Relaxed structures: Fe3Pd

Films of Fe3Pd with (111) faces were cut to different thicknesses. Each has the bulk's composition, and bare surfaces. The in-plane lattice was held at the bulk's, and all atoms relaxed.

The (111) surface of Fe3Pd (Pm-3m), 4.3 Å film, spin-polarized, relaxed in PBE (Quantum ESPRESSO) (doubtful):
8
Lattice="5.2823 0 0 -2.6412 4.5746 0 0 0 15.1531" pbc="T T F"
Fe 0 1.491 6.548
Pd 2.641 1.525 6.462
Fe -1.349 3.829 6.548
Fe 1.349 3.829 6.548
Fe 1.292 0.746 8.605
Fe 3.991 0.746 8.605
Fe 2.641 3.083 8.605
Pd 0 3.05 8.691
